Relaxed structures: AgGaS2

Films of AgGaS2 with (110) faces were cut to different thicknesses. Each has the bulk's composition, and bare surfaces. Indices refer to the conventional cell of the ordered crystal (I-42d). The in-plane lattice was held at the bulk's, and all atoms relaxed.

The (110) surface of AgGaS2 (I-42d), 6.0 Å film, relaxed in PBEsol (VASP):
12
Lattice="6.5916 0.0167 0 -1.7648 6.351 0 0 0 17.2389" pbc="T T F"
S 2.257 0.856 6.231
S 4.557 3.768 6.705
Ga 2.565 2.801 7.14
Ag -1.51 6.164 7.117
S 1.166 4.027 8.412
Ag 2.809 0.291 8.619
Ga 5.643 3.156 8.619
S 5.36 0.881 8.826
Ag 2.579 2.879 10.122
Ga -1.438 6.198 10.099
S 4.76 4.036 10.534
S 2.116 0.67 11.008

The (110) surface of AgGaS2 (I-42d), 10.0 Å film, relaxed in PBEsol (VASP):
20
Lattice="6.5916 0.0167 0 -1.7648 6.351 0 0 0 21.2464" pbc="T T F"
S 2.26 0.922 6.095
S 4.593 3.784 6.786
Ag -1.403 6.17 7.09
Ga 2.609 2.77 7.175
Ag 3.072 0.186 8.323
S 1.252 3.956 8.531
Ga 5.688 3.169 8.674
S 5.493 0.885 8.782
Ag 2.382 3.121 10.623
S 4.717 4.047 10.58
Ga 4.746 6.342 10.623
S 2.122 0.623 10.667
S 5.375 0.73 12.464
Ga 1.465 6.276 12.572
S 1.273 3.984 12.716
Ag 5.395 3.25 12.924
Ga 2.782 2.998 14.071
Ag -1.576 5.942 14.156
S 2.341 0.814 14.461
S 4.466 3.833 15.151
